Relaxed structures: TaWN2

The amount of F in TaWN2 was varied, by putting it in place of one N atom (next to 4 Ta and 2 W) in cells of 32, 16 and 8 atoms. In each cell the atoms and the lattice relaxed.

F substituting for N (next to 4 Ta and 2 W) in TaWN2 (Pmm2), 6.25% F, relaxed in PBEsol (Quantum ESPRESSO) (doubtful: the result may have an error that comes from the set-up or the analysis):
{"group": "Fmm2", "cell": {"a": 11.514, "b": 11.585, "c": 10.048}, "sites": [["F", "4a", 0, 0, 0.7768], ["N", "4a", 0, 0, 0.3393], ["N", "8b", 0.25, 0.25, 0.3329], ["N", "8c", 0, 0.1213, 0.086], ["N", "8c", 0, 0.1289, 0.5819], ["N", "8c", 0, 0.2476, 0.8344], ["N", "8d", 0.2487, 0, 0.838], ["N", "16e", 0.2492, 0.1281, 0.5835], ["Ta", "16e", 0.1244, 0.1253, 0.2527], ["Ta", "16e", 0.1295, 0.1293, 0.7486], ["W", "8d", 0.1251, 0, 0.5021], ["W", "8d", 0.1273, 0, 0.0105], ["W", "16e", 0.1242, 0.2485, 0.0016]]}

F substituting for N (next to 4 Ta and 2 W) in TaWN2 (Pmm2), 12.5% F, relaxed in PBEsol (Quantum ESPRESSO) (doubtful: the result may have an error that comes from the set-up or the analysis):
{"group": "Fmm2", "cell": {"a": 5.818, "b": 11.546, "c": 10.096}, "sites": [["F", "4a", 0, 0, 0.2262], ["N", "4a", 0, 0, 0.6596], ["N", "8b", 0.25, 0.25, 0.414], ["N", "8c", 0, 0.248, 0.1623], ["N", "8d", 0.2393, 0, 0.9152], ["Ta", "16e", 0.2405, 0.1288, 0.7471], ["W", "8c", 0, 0.1259, 0.497], ["W", "8c", 0, 0.1263, 0.9912]]}

F substituting for N (next to 4 Ta and 2 W) in TaWN2 (Pmm2), 25% F, relaxed in PBEsol (Quantum ESPRESSO):
8
Lattice="-2.8484 2.9374 0 2.8484 2.9374 0 0 -2.9374 -5.2401" pbc="T T T"
F 0 2.937 -3.847
N 0 0 -3.39
Ta -1.424 1.469 -2.464
Ta 1.424 1.469 -2.464
N -1.479 2.937 -0.832
N 1.479 2.937 -0.832
W 0 1.572 -0.072
W 0 4.303 -0.072
